Crystal record: CrMnCl6 (R3)

CrMnCl6 was derived from CrFeCl6 (R3; itself made from FeCl3 by substitution) by replacing Fe by Mn.

Method
rev-vdW-DF2: plane-wave DFT (VASP), gave the structure

Computing times, on virtual CPUs of a shared server
Method | k-points | One run
rev-vdW-DF2 (VASP) | 8×8×8 | 2.4 min on 12 CPUs
One run is the wall time to compute the 8-atom cell from scratch, at fixed geometry with those k-points, plus any analysis of its bands, orbitals and charges, which differs between methods.

A machine-learned potential finds that this structure, once disturbed, distorts and gains at least 6 meV per atom. The density of states is a broadened average over interpolated bands, and can be 20% or more from the value at the Fermi level itself. rev-vdW-DF2 often misses the gap of magnetic compounds like this one. The formation energy's elemental references include antiferromagnetic fcc Mn. Bulk CrMnCl6 was computed with one antiparallel order, which can lower its symmetry. At its relaxed geometry under rev-vdW-DF2, the parallel order ends within 15 meV per magnetic atom, so the true order is left open.

Properties
Property | rev-vdW-DF2
Formation energy (eV/atom) | −1.170
Spin moment per atom (μB) | 0.12
Volume per atom (Å³) | 21.99
Density of states at E_F (states/eV per atom) | 0.67

It has no band gap in rev-vdW-DF2, and the states at the Fermi level are mainly Mn d and Cl p. Local-orbital LDA in the program SIESTA disagrees on the volume per atom, giving 19.39 Å³. Local-orbital LDA in the program CP2K has no result, as it didn't converge within the allowed steps.

Structure
data_CrMnCl6
_symmetry_space_group_name_H-M 'R3'
_symmetry_Int_Tables_number 146
_cell_length_a 5.962
_cell_length_b 5.962
_cell_length_c 17.143
_cell_angle_alpha 90
_cell_angle_beta 90
_cell_angle_gamma 120
loop_
_atom_site_label
_atom_site_fract_x
_atom_site_fract_y
_atom_site_fract_z
Cl1 0.0035 0.6494 0.0784
Cl2 0.0172 0.3285 0.2549
Cr1 0 0 0.3335
Mn1 0 0 0.6666